Triclinic Sn2ZrGe3Se12 from first principles

This crystal was modelled from SnGe2Se6 (C2/c) by replacing 25% of the Ge by Si in an ordered pattern, then replacing Si by Zr.

The geometry is from r2SCAN (VASP, 500 eV cutoff). Single-point runs followed with the hybrid HSE06 (VASP). Values from PBEsol (GPAW) follow a separate relaxation.

Computing times, on virtual CPUs of a shared AMD EPYC server
Method | k-points | One run
r2SCAN (VASP) | 3×3×4 | not given
r2SCAN (GPAW) | 3×3×4 | 35 min on 8 CPUs
PBEsol (GPAW) | 3×3×4 | 6.1 min on 8 CPUs
TPSSh (VASP) | 2×2×2 | not given
HSE06 (VASP) | 2×2×2 | not given
One run is the wall time to compute the 18-atom cell from scratch, at fixed geometry with those k-points, plus any analysis of its bands, orbitals and charges, which differs between methods.

The crystal is triclinic, P1 (No. 1), with a = 6.416 Å, b = 9.612 Å, c = 9.670 Å, α = 81.7°, β = 72.6°, γ = 71.6°. Its sites are Zr (0.426, 0.171, 0.619); Ge (0.561, 0.800, 0.371), (0.212, 0.627, 0.216), (0.759, 0.371, 0.783); Se (0.444, 0.964, 0.186), (0.598, 0.014, 0.821), (0.908, 0.193, 0.955), (0.100, 0.801, 0.031), (0.752, 0.161, 0.387), (0.294, 0.900, 0.596), (0.208, 0.396, 0.157), (0.798, 0.587, 0.851), (0.047, 0.310, 0.562), (0.916, 0.726, 0.426), (0.536, 0.577, 0.306), (0.411, 0.410, 0.732); Sn (0.571, 0.195, 0.181), (0.458, 0.797, 0.820).

Band gap (eV): r2SCAN gives 1.50, HSE06 gives 2.04, PBEsol gives 1.00
Formation energy (eV/atom): r2SCAN gives −0.452, PBEsol gives −0.337
Volume per atom (Å³): r2SCAN gives 29.95, PBEsol gives 28.09
Harmonic-mean electron mass (m_e): r2SCAN gives 1.662, PBEsol gives 1.133

In r2SCAN the gap is nearly direct; the valence edge is mainly Se p; the conduction edge is mainly Se p and Zr d.

At 0 K, the machine-learned potential MACE-MPA-0 finds no imaginary vibration in a supercell of 36 atoms.